Crystal record: PtZnGa8 (C222)

The starting structure is that of AuSn4 (Aea2), with Sn replaced by Ga and Au replaced by equal parts of Pt and Zn in one ordered arrangement.

We optimised the atoms and lattice with plane-wave PBE in GPAW, keeping the symmetry. For comparison we relaxed it with the machine-learned potential PET-MAD-S 1.6.

Computing times, on virtual CPUs of a shared server
Method | k-points | One run
PBE (GPAW) | 7×7×6 | 3.1 min on 4 CPUs
PET-MAD-S 1.6 | n/a | under 1 s on 1 CPU
One run is the wall time to compute the 10-atom cell from scratch, at fixed geometry with those k-points, plus any analysis of its bands, orbitals and charges, which differs between methods.

The density of states is a broadened average over interpolated bands, and can be 20% or more from the value at the Fermi level itself.

The crystal is orthorhombic (C222). Its primitive cell in POSCAR format:
PtZnGa8
1.0
2.8556 -5.7704 0
2.8556 5.7704 0
0 0 5.6753
Zn Ga Pt
1 8 1
Direct
0.508 0.492 0.5
0.5565 0.8176 0.8173
0.1824 0.4435 0.1827
0.0475 0.312 0.6868
0.688 0.9525 0.3132
0.9686 0.6719 0.6868
0.3281 0.0314 0.3132
0.4596 0.1664 0.8173
0.8336 0.5404 0.1827
0.008 0.992 0

Method | Formation energy (eV/atom) | Volume per atom (Å³) | Bulk modulus (GPa) | Density of states at E_F (states/eV per atom)
PBE | −0.140 | 18.70 | n/a | 0.39
PET-MAD-S 1.6 | −0.125 | 18.49 | 71 | n/a

It has no band gap in PBE.

At 0 K, PET-MAD-S 1.6 finds a vibration that is very soft or unstable.